Relaxed structures: MoSn3Se8

In MoSn3Se8, every Mo atom was replaced by Nb, Ta or W. Each began in the structure of MoSn3Se8, and the atoms and the lattice relaxed within its symmetry.

MoSn3Se8 (P3m1), unstable to distortion according to a learned potential, relaxed in r2SCAN+rVV10 (VASP):
{"group": "P3m1", "cell": {"a": 3.73, "c": 24.935}, "sites": [["Mo", "1a", 0, 0, 0.0639], ["Se", "1a", 0, 0, 0.3718], ["Se", "1a", 0, 0, 0.8814], ["Se", "1b", "1/3", "2/3", 0.0045], ["Se", "1b", "1/3", "2/3", 0.2427], ["Se", "1b", "1/3", "2/3", 0.4974], ["Se", "1b", "1/3", "2/3", 0.7523], ["Se", "1c", "2/3", "1/3", 0.1231], ["Se", "1c", "2/3", "1/3", 0.6266], ["Sn", "1a", 0, 0, 0.562], ["Sn", "1c", "2/3", "1/3", 0.3073], ["Sn", "1c", "2/3", "1/3", 0.8169]]}

MoSn3Se8 (P3m1), unstable to distortion according to a learned potential, relaxed in rev-vdW-DF2 (Quantum ESPRESSO):
{"group": "P3m1", "cell": {"a": 3.749, "c": 24.636}, "sites": [["Mo", "1a", 0, 0, 0.0645], ["Se", "1a", 0, 0, 0.3737], ["Se", "1a", 0, 0, 0.8829], ["Se", "1b", "1/3", "2/3", 0.0043], ["Se", "1b", "1/3", "2/3", 0.2407], ["Se", "1b", "1/3", "2/3", 0.4953], ["Se", "1b", "1/3", "2/3", 0.75], ["Se", "1c", "2/3", "1/3", 0.1245], ["Se", "1c", "2/3", "1/3", 0.6283], ["Sn", "1a", 0, 0, 0.5619], ["Sn", "1c", "2/3", "1/3", 0.3074], ["Sn", "1c", "2/3", "1/3", 0.8165]]}

NbSn3Se8 (P3m1), relaxed in rev-vdW-DF2 (Quantum ESPRESSO):
{"group": "P3m1", "cell": {"a": 3.769, "c": 24.795}, "sites": [["Nb", "1a", 0, 0, 0.0638], ["Se", "1a", 0, 0, 0.376], ["Se", "1a", 0, 0, 0.8796], ["Se", "1b", "1/3", "2/3", 0.0016], ["Se", "1b", "1/3", "2/3", 0.2445], ["Se", "1b", "1/3", "2/3", 0.4961], ["Se", "1b", "1/3", "2/3", 0.7481], ["Se", "1c", "2/3", "1/3", 0.126], ["Se", "1c", "2/3", "1/3", 0.6278], ["Sn", "1a", 0, 0, 0.5621], ["Sn", "1c", "2/3", "1/3", 0.3104], ["Sn", "1c", "2/3", "1/3", 0.8139]]}

TaSn3Se8 (P3m1), relaxed in rev-vdW-DF2 (Quantum ESPRESSO):
{"group": "P3m1", "cell": {"a": 3.767, "c": 24.86}, "sites": [["Se", "1a", 0, 0, 0.3765], ["Se", "1a", 0, 0, 0.879], ["Se", "1b", "1/3", "2/3", 0.002], ["Se", "1b", "1/3", "2/3", 0.2453], ["Se", "1b", "1/3", "2/3", 0.4963], ["Se", "1b", "1/3", "2/3", 0.7478], ["Se", "1c", "2/3", "1/3", 0.1252], ["Se", "1c", "2/3", "1/3", 0.6277], ["Sn", "1a", 0, 0, 0.5621], ["Sn", "1c", "2/3", "1/3", 0.3111], ["Sn", "1c", "2/3", "1/3", 0.8134], ["Ta", "1a", 0, 0, 0.0636]]}

WSn3Se8 (P3m1), unstable to distortion according to a learned potential, relaxed in rev-vdW-DF2 (Quantum ESPRESSO):
{"group": "P3m1", "cell": {"a": 3.748, "c": 24.731}, "sites": [["Se", "1a", 0, 0, 0.3745], ["Se", "1a", 0, 0, 0.8818], ["Se", "1b", "1/3", "2/3", 0.0044], ["Se", "1b", "1/3", "2/3", 0.2421], ["Se", "1b", "1/3", "2/3", 0.4955], ["Se", "1b", "1/3", "2/3", 0.7494], ["Se", "1c", "2/3", "1/3", 0.1239], ["Se", "1c", "2/3", "1/3", 0.6281], ["Sn", "1a", 0, 0, 0.5619], ["Sn", "1c", "2/3", "1/3", 0.3085], ["Sn", "1c", "2/3", "1/3", 0.8156], ["W", "1a", 0, 0, 0.0642]]}
